Relaxed structures: BaCuSn

Films of BaCuSn were cut with (010) or (110) faces. Each has the bulk's composition, and bare surfaces. Indices refer to the conventional cell of the ordered crystal (C2/m). The in-plane lattice was held at the bulk's, and all atoms relaxed.

BaCuSn (C2/m), relaxed in LDA (SIESTA):
{"group": "C2/m", "cell": {"a": 12.881, "b": 4.334, "c": 6.009, "beta": 100.88}, "sites": [["Ba", "4i", 0.1067, 0, 0.3123], ["Cu", "4i", 0.2175, 0, 0.8928], ["Sn", "4i", 0.1135, 0.5, 0.7911]]}

The (010) surface of BaCuSn (C2/m), 8.7 Å film, relaxed in r2SCAN (our DFT code):
24
Lattice="6.218 -0.0818 0 -2.7223 13.1062 0 0 0 19.5593" pbc="T T F"
Sn 5.173 1.02 6.41
Sn -1.677 12.005 6.41
Ba 3.421 4.537 6.507
Ba 0.075 8.488 6.507
Cu 0.134 3.296 6.611
Cu 3.362 9.729 6.611
Sn 0.312 4.96 8.44
Sn 3.184 8.064 8.44
Cu 5.109 2.524 8.771
Cu -1.613 10.501 8.771
Ba 1.749 1.293 8.864
Ba 1.747 11.732 8.864
Ba 3.108 5.179 10.695
Ba 0.388 7.846 10.695
Cu -0.252 3.948 10.788
Cu 3.748 9.077 10.788
Sn 4.545 1.511 11.119
Sn -1.05 11.513 11.119
Cu 4.723 3.175 12.948
Cu -1.228 9.849 12.948
Ba 1.436 1.935 13.052
Sn -0.316 5.452 13.15
Sn 3.812 7.573 13.15
Ba 2.06 11.09 13.052

The (010) surface of BaCuSn (C2/m), 8.7 Å film, relaxed in PBEsol (our DFT code):
24
Lattice="6.0673 0.0004 0 -2.4869 12.817 0 0 0 19.5593" pbc="T T F"
Sn 4.999 1.065 6.461
Ba 3.339 4.514 6.534
Ba 0.241 8.304 6.534
Sn -1.418 11.753 6.461
Cu 0.142 3.256 6.64
Cu 3.439 9.561 6.64
Sn 0.288 4.951 8.46
Sn 3.293 7.867 8.46
Cu 4.967 2.585 8.781
Cu -1.386 10.232 8.781
Ba 1.751 1.328 8.858
Ba 1.829 11.489 8.858
Ba 3.073 5.08 10.702
Ba 0.508 7.737 10.702
Cu -0.143 3.824 10.778
Cu 3.723 8.994 10.778
Sn 4.536 1.458 11.099
Sn -0.956 11.359 11.099
Cu 4.682 3.152 12.92
Cu -1.102 9.665 12.92
Ba 1.485 1.895 13.025
Ba 2.096 10.922 13.025
Sn -0.175 5.344 13.098
Sn 3.755 7.473 13.098

The (010) surface of BaCuSn (C2/m), 8.7 Å film, relaxed in LDA (SIESTA):
24
Lattice="6.0079 0.0117 0 -2.4393 12.6446 0 0 0 19.5593" pbc="T T F"
Sn 4.934 1.048 6.459
Sn -1.366 11.608 6.459
Ba 3.308 4.502 6.607
Ba 0.26 8.155 6.607
Cu 0.148 3.232 6.679
Cu 3.421 9.425 6.679
Sn 0.299 4.946 8.479
Sn 3.27 7.71 8.479
Ba 1.748 1.33 8.835
Cu 4.905 2.591 8.792
Cu -1.336 10.066 8.792
Ba 1.82 11.326 8.835
Ba 3.04 5.004 10.724
Ba 0.529 7.652 10.724
Cu -0.116 3.743 10.768
Cu 3.685 8.913 10.768
Sn 4.489 1.388 11.08
Sn -0.921 11.268 11.08
Cu 4.641 3.102 12.88
Cu -1.072 9.554 12.88
Ba 1.48 1.832 12.952
Ba 2.089 10.824 12.952
Sn -0.146 5.286 13.1
Sn 3.715 7.371 13.1

The (110) surface of BaCuSn (C2/m), 8.3 Å film, relaxed in r2SCAN (our DFT code):
12
Lattice="6.218 -0.0775 0 -1.3612 6.9147 0 0 0 20.3176" pbc="T T F"
Sn 4.439 0.893 6.57
Ba 2.954 4.155 7.176
Cu -0.362 2.812 7.488
Ba 1.521 0.067 8.408
Cu 4.882 1.107 9.129
Sn 0.016 3.676 9.798
Sn 3.534 5.761 10.52
Cu 0.029 1.414 11.188
Ba 3.39 2.455 11.91
Cu 3.911 6.624 12.829
Ba 0.596 5.281 13.142
Sn 0.472 1.628 13.747

The (110) surface of BaCuSn (C2/m), 8.3 Å film, relaxed in PBEsol (our DFT code):
12
Lattice="6.0673 0.0003 0 -1.2434 6.7713 0 0 0 20.3176" pbc="T T F"
Sn 4.441 0.894 6.568
Ba 2.986 4.083 7.227
Cu -0.231 2.762 7.502
Ba 1.56 0.092 8.443
Cu 4.78 1.185 9.128
Sn 0.045 3.631 9.837
Sn 3.535 5.676 10.48
Cu 0.044 1.351 11.189
Ba 3.264 2.444 11.874
Cu 3.812 6.545 12.816
Ba 0.594 5.224 13.09
Sn 0.383 1.641 13.75

The (110) surface of BaCuSn (C2/m), 8.3 Å film, relaxed in LDA (SIESTA):
12
Lattice="6.008 0.0109 0 -1.2198 6.6835 0 0 0 20.3176" pbc="T T F"
Sn 4.44 0.844 6.584
Ba 2.974 3.997 7.285
Cu -0.189 2.719 7.568
Ba 1.568 0.089 8.448
Cu 4.716 1.218 9.161
Sn 0.093 3.623 9.891
Sn 3.468 5.572 10.427
Cu 0.065 1.294 11.157
Ba 3.213 2.423 11.87
Cu 3.75 6.476 12.749
Ba 0.587 5.199 13.033
Sn 0.341 1.668 13.733
